Relaxed structures: SiO2

One point defect at a time was put into SiO2: O vacancy (site 1 of 3); O vacancy (site 3 of 3). The perfect cell has 36 atoms. Its lattice was held, and the atoms relaxed.

A neutral O vacancy (site 1 of 3) in SiO2 (Ima2), 36-atom cell, relaxed in PBEsol (VASP) (doubtful):
35
Lattice="0 -8.6429 0 9.8237 0 0 -4.9118 4.3215 7.7216" pbc="T T T"
Si 8.914 -1.285 0.036
Si 5.785 -1.473 0.31
O 7.339 -0.956 0.272
O -0.102 0.081 0.252
O 4.814 -0.16 0.367
O 4.226 -6.296 1.097
O -0.411 -2.411 1.096
O 0.621 -6.292 1.228
Si 5.783 -2.804 2.327
O 4.786 -4.091 2.407
O 7.313 -3.391 2.399
Si 3.989 -5.5 2.49
Si -0.926 -3.035 2.502
Si 0.872 -5.635 2.683
O 2.423 -5.156 2.759
O -0.105 -4.37 2.837
O 4.494 -6.467 3.696
O -0.636 -1.96 3.673
O 5.542 -1.875 3.658
O 0.502 2.004 3.908
Si 5.851 -1.246 5.129
O 2.546 0.925 5.13
Si 4.091 1.428 5.082
Si -0.845 -1.409 5.176
O -2.39 -0.929 5.342
O 5.045 0.144 5.274
Si 0.953 1.229 5.264
O 0.151 -0.163 5.391
O -0.484 -2.572 6.259
O 5.381 -2.272 6.303
O 4.319 2.499 6.269
O 0.603 2.072 6.614
O -2.515 -3.513 7.684
Si -0.934 -3.141 7.717
Si -4.051 -2.985 7.713
